Relaxed structures: Be3Zn3S4Te2

Biaxial strain was applied to Be3Zn3S4Te2 in the (0001) plane. Positive strain is tensile. Indices refer to the conventional cell of the ordered crystal (P3m1). The atoms and the rest of the lattice relaxed, so that the only stress is the imposed one.

Be3Zn3S4Te2 (P3m1), relaxed in HSE06 (VASP):
{"group": "P3m1", "cell": {"a": 3.821, "c": 18.748}, "sites": [["Be", "1a", 0, 0, 0.0135], ["Be", "1a", 0, 0, 0.492], ["Be", "1c", "2/3", "1/3", 0.6707], ["S", "1a", 0, 0, 0.125], ["S", "1b", "1/3", "2/3", 0.2925], ["S", "1c", "2/3", "1/3", 0.4607], ["S", "1c", "2/3", "1/3", 0.7814], ["Te", "1a", 0, 0, 0.6224], ["Te", "1b", "1/3", "2/3", 0.9648], ["Zn", "1b", "1/3", "2/3", 0.1677], ["Zn", "1b", "1/3", "2/3", 0.8241], ["Zn", "1c", "2/3", "1/3", 0.3353]]}

Be3Zn3S4Te2 (P3m1), -1.5% biaxial strain in the (0001) plane, relaxed in HSE06 (VASP):
{"group": "P3m1", "cell": {"a": 3.765, "c": 18.881}, "sites": [["Be", "1a", 0, 0, 0.0138], ["Be", "1a", 0, 0, 0.4923], ["Be", "1c", "2/3", "1/3", 0.6709], ["S", "1a", 0, 0, 0.1242], ["S", "1b", "1/3", "2/3", 0.292], ["S", "1c", "2/3", "1/3", 0.4607], ["S", "1c", "2/3", "1/3", 0.7807], ["Te", "1a", 0, 0, 0.6218], ["Te", "1b", "1/3", "2/3", 0.9643], ["Zn", "1b", "1/3", "2/3", 0.1683], ["Zn", "1b", "1/3", "2/3", 0.8248], ["Zn", "1c", "2/3", "1/3", 0.3363]]}

Be3Zn3S4Te2 (P3m1), -1.5% biaxial strain in the (0001) plane, relaxed in PBEsol (VASP):
{"group": "P3m1", "cell": {"a": 3.735, "c": 18.745}, "sites": [["Be", "1a", 0, 0, 0.0144], ["Be", "1a", 0, 0, 0.4909], ["Be", "1c", "2/3", "1/3", 0.6713], ["S", "1a", 0, 0, 0.1253], ["S", "1b", "1/3", "2/3", 0.2921], ["S", "1c", "2/3", "1/3", 0.4597], ["S", "1c", "2/3", "1/3", 0.7814], ["Te", "1a", 0, 0, 0.6211], ["Te", "1b", "1/3", "2/3", 0.964], ["Zn", "1b", "1/3", "2/3", 0.169], ["Zn", "1b", "1/3", "2/3", 0.825], ["Zn", "1c", "2/3", "1/3", 0.3358]]}

Be3Zn3S4Te2 (P3m1), -1.5% biaxial strain in the (0001) plane, relaxed in r2SCAN (VASP):
{"group": "P3m1", "cell": {"a": 3.762, "c": 18.855}, "sites": [["Be", "1a", 0, 0, 0.0144], ["Be", "1a", 0, 0, 0.4911], ["Be", "1c", "2/3", "1/3", 0.6715], ["S", "1a", 0, 0, 0.1255], ["S", "1b", "1/3", "2/3", 0.2919], ["S", "1c", "2/3", "1/3", 0.4592], ["S", "1c", "2/3", "1/3", 0.7818], ["Te", "1a", 0, 0, 0.6214], ["Te", "1b", "1/3", "2/3", 0.9641], ["Zn", "1b", "1/3", "2/3", 0.1688], ["Zn", "1b", "1/3", "2/3", 0.8251], ["Zn", "1c", "2/3", "1/3", 0.3353]]}

Be3Zn3S4Te2 (P3m1), -0.75% biaxial strain in the (0001) plane, relaxed in HSE06 (VASP):
{"group": "P3m1", "cell": {"a": 3.794, "c": 18.815}, "sites": [["Be", "1a", 0, 0, 0.0136], ["Be", "1a", 0, 0, 0.4921], ["Be", "1c", "2/3", "1/3", 0.6708], ["S", "1a", 0, 0, 0.1246], ["S", "1b", "1/3", "2/3", 0.2923], ["S", "1c", "2/3", "1/3", 0.4607], ["S", "1c", "2/3", "1/3", 0.781], ["Te", "1a", 0, 0, 0.6221], ["Te", "1b", "1/3", "2/3", 0.9646], ["Zn", "1b", "1/3", "2/3", 0.168], ["Zn", "1b", "1/3", "2/3", 0.8244], ["Zn", "1c", "2/3", "1/3", 0.3358]]}

Be3Zn3S4Te2 (P3m1), -0.75% biaxial strain in the (0001) plane, relaxed in PBEsol (VASP):
{"group": "P3m1", "cell": {"a": 3.763, "c": 18.674}, "sites": [["Be", "1a", 0, 0, 0.0142], ["Be", "1a", 0, 0, 0.4907], ["Be", "1c", "2/3", "1/3", 0.6711], ["S", "1a", 0, 0, 0.1257], ["S", "1b", "1/3", "2/3", 0.2924], ["S", "1c", "2/3", "1/3", 0.4597], ["S", "1c", "2/3", "1/3", 0.7818], ["Te", "1a", 0, 0, 0.6215], ["Te", "1b", "1/3", "2/3", 0.9643], ["Zn", "1b", "1/3", "2/3", 0.1686], ["Zn", "1b", "1/3", "2/3", 0.8247], ["Zn", "1c", "2/3", "1/3", 0.3352]]}

Be3Zn3S4Te2 (P3m1), -0.75% biaxial strain in the (0001) plane, relaxed in r2SCAN (VASP):
{"group": "P3m1", "cell": {"a": 3.791, "c": 18.785}, "sites": [["Be", "1a", 0, 0, 0.0143], ["Be", "1a", 0, 0, 0.491], ["Be", "1c", "2/3", "1/3", 0.6713], ["S", "1a", 0, 0, 0.1258], ["S", "1b", "1/3", "2/3", 0.2922], ["S", "1c", "2/3", "1/3", 0.4592], ["S", "1c", "2/3", "1/3", 0.7821], ["Te", "1a", 0, 0, 0.6217], ["Te", "1b", "1/3", "2/3", 0.9644], ["Zn", "1b", "1/3", "2/3", 0.1684], ["Zn", "1b", "1/3", "2/3", 0.8247], ["Zn", "1c", "2/3", "1/3", 0.3348]]}

Be3Zn3S4Te2 (P3m1), +0.75% biaxial strain in the (0001) plane, relaxed in HSE06 (VASP):
{"group": "P3m1", "cell": {"a": 3.851, "c": 18.686}, "sites": [["Be", "1a", 0, 0, 0.0134], ["Be", "1a", 0, 0, 0.4919], ["Be", "1c", "2/3", "1/3", 0.6706], ["S", "1a", 0, 0, 0.1253], ["S", "1b", "1/3", "2/3", 0.2927], ["S", "1c", "2/3", "1/3", 0.4607], ["S", "1c", "2/3", "1/3", 0.7817], ["Te", "1a", 0, 0, 0.6227], ["Te", "1b", "1/3", "2/3", 0.9651], ["Zn", "1b", "1/3", "2/3", 0.1674], ["Zn", "1b", "1/3", "2/3", 0.8238], ["Zn", "1c", "2/3", "1/3", 0.3349]]}

Be3Zn3S4Te2 (P3m1), +0.75% biaxial strain in the (0001) plane, relaxed in PBEsol (VASP):
{"group": "P3m1", "cell": {"a": 3.82, "c": 18.539}, "sites": [["Be", "1a", 0, 0, 0.0139], ["Be", "1a", 0, 0, 0.4904], ["Be", "1c", "2/3", "1/3", 0.6708], ["S", "1a", 0, 0, 0.1265], ["S", "1b", "1/3", "2/3", 0.2929], ["S", "1c", "2/3", "1/3", 0.4598], ["S", "1c", "2/3", "1/3", 0.7825], ["Te", "1a", 0, 0, 0.6221], ["Te", "1b", "1/3", "2/3", 0.9649], ["Zn", "1b", "1/3", "2/3", 0.168], ["Zn", "1b", "1/3", "2/3", 0.824], ["Zn", "1c", "2/3", "1/3", 0.3343]]}

Be3Zn3S4Te2 (P3m1), +0.75% biaxial strain in the (0001) plane, relaxed in r2SCAN (VASP):
{"group": "P3m1", "cell": {"a": 3.848, "c": 18.655}, "sites": [["Be", "1a", 0, 0, 0.014], ["Be", "1a", 0, 0, 0.4907], ["Be", "1c", "2/3", "1/3", 0.671], ["S", "1a", 0, 0, 0.1266], ["S", "1b", "1/3", "2/3", 0.2927], ["S", "1c", "2/3", "1/3", 0.4592], ["S", "1c", "2/3", "1/3", 0.7826], ["Te", "1a", 0, 0, 0.6222], ["Te", "1b", "1/3", "2/3", 0.9649], ["Zn", "1b", "1/3", "2/3", 0.1681], ["Zn", "1b", "1/3", "2/3", 0.824], ["Zn", "1c", "2/3", "1/3", 0.3339]]}

Be3Zn3S4Te2 (P3m1), +1.5% biaxial strain in the (0001) plane, relaxed in HSE06 (VASP):
{"group": "P3m1", "cell": {"a": 3.88, "c": 18.618}, "sites": [["Be", "1a", 0, 0, 0.0133], ["Be", "1a", 0, 0, 0.4918], ["Be", "1c", "2/3", "1/3", 0.6704], ["S", "1a", 0, 0, 0.1256], ["S", "1b", "1/3", "2/3", 0.2929], ["S", "1c", "2/3", "1/3", 0.4607], ["S", "1c", "2/3", "1/3", 0.782], ["Te", "1a", 0, 0, 0.623], ["Te", "1b", "1/3", "2/3", 0.9653], ["Zn", "1b", "1/3", "2/3", 0.1671], ["Zn", "1b", "1/3", "2/3", 0.8234], ["Zn", "1c", "2/3", "1/3", 0.3344]]}

Be3Zn3S4Te2 (P3m1), +1.5% biaxial strain in the (0001) plane, relaxed in PBEsol (VASP):
{"group": "P3m1", "cell": {"a": 3.849, "c": 18.472}, "sites": [["Be", "1a", 0, 0, 0.0137], ["Be", "1a", 0, 0, 0.4903], ["Be", "1c", "2/3", "1/3", 0.6706], ["S", "1a", 0, 0, 0.1268], ["S", "1b", "1/3", "2/3", 0.2931], ["S", "1c", "2/3", "1/3", 0.4598], ["S", "1c", "2/3", "1/3", 0.7828], ["Te", "1a", 0, 0, 0.6224], ["Te", "1b", "1/3", "2/3", 0.9652], ["Zn", "1b", "1/3", "2/3", 0.1677], ["Zn", "1b", "1/3", "2/3", 0.8237], ["Zn", "1c", "2/3", "1/3", 0.3338]]}

Be3Zn3S4Te2 (P3m1), +1.5% biaxial strain in the (0001) plane, relaxed in r2SCAN (VASP):
{"group": "P3m1", "cell": {"a": 3.877, "c": 18.593}, "sites": [["Be", "1a", 0, 0, 0.0139], ["Be", "1a", 0, 0, 0.4906], ["Be", "1c", "2/3", "1/3", 0.6709], ["S", "1a", 0, 0, 0.1269], ["S", "1b", "1/3", "2/3", 0.2929], ["S", "1c", "2/3", "1/3", 0.4593], ["S", "1c", "2/3", "1/3", 0.7829], ["Te", "1a", 0, 0, 0.6226], ["Te", "1b", "1/3", "2/3", 0.9651], ["Zn", "1b", "1/3", "2/3", 0.1677], ["Zn", "1b", "1/3", "2/3", 0.8237], ["Zn", "1c", "2/3", "1/3", 0.3335]]}

Be3Zn3S4Te2 (P3m1), +1.5% biaxial strain in the (0001) plane, other dimensions held, relaxed in HSE06 (VASP):
{"group": "P3m1", "cell": {"a": 3.88, "c": 18.754}, "sites": [["Be", "1a", 0, 0, 0.0134], ["Be", "1a", 0, 0, 0.492], ["Be", "1c", "2/3", "1/3", 0.6706], ["S", "1a", 0, 0, 0.1253], ["S", "1b", "1/3", "2/3", 0.2926], ["S", "1c", "2/3", "1/3", 0.4606], ["S", "1c", "2/3", "1/3", 0.7818], ["Te", "1a", 0, 0, 0.6229], ["Te", "1b", "1/3", "2/3", 0.9653], ["Zn", "1b", "1/3", "2/3", 0.1672], ["Zn", "1b", "1/3", "2/3", 0.8236], ["Zn", "1c", "2/3", "1/3", 0.3346]]}

Be3Zn3S4Te2 (P3m1), +1.5% biaxial strain in the (0001) plane, other dimensions held, relaxed in PBEsol (VASP):
{"group": "P3m1", "cell": {"a": 3.849, "c": 18.606}, "sites": [["Be", "1a", 0, 0, 0.0138], ["Be", "1a", 0, 0, 0.4905], ["Be", "1c", "2/3", "1/3", 0.6709], ["S", "1a", 0, 0, 0.1265], ["S", "1b", "1/3", "2/3", 0.2928], ["S", "1c", "2/3", "1/3", 0.4596], ["S", "1c", "2/3", "1/3", 0.7826], ["Te", "1a", 0, 0, 0.6224], ["Te", "1b", "1/3", "2/3", 0.9651], ["Zn", "1b", "1/3", "2/3", 0.1678], ["Zn", "1b", "1/3", "2/3", 0.8239], ["Zn", "1c", "2/3", "1/3", 0.334]]}

Be3Zn3S4Te2 (P3m1), +1.5% biaxial strain in the (0001) plane, other dimensions held, relaxed in r2SCAN (VASP):
{"group": "P3m1", "cell": {"a": 3.877, "c": 18.722}, "sites": [["Be", "1a", 0, 0, 0.014], ["Be", "1a", 0, 0, 0.4909], ["Be", "1c", "2/3", "1/3", 0.671], ["S", "1a", 0, 0, 0.1266], ["S", "1b", "1/3", "2/3", 0.2927], ["S", "1c", "2/3", "1/3", 0.4591], ["S", "1c", "2/3", "1/3", 0.7827], ["Te", "1a", 0, 0, 0.6225], ["Te", "1b", "1/3", "2/3", 0.965], ["Zn", "1b", "1/3", "2/3", 0.1678], ["Zn", "1b", "1/3", "2/3", 0.8239], ["Zn", "1c", "2/3", "1/3", 0.3338]]}
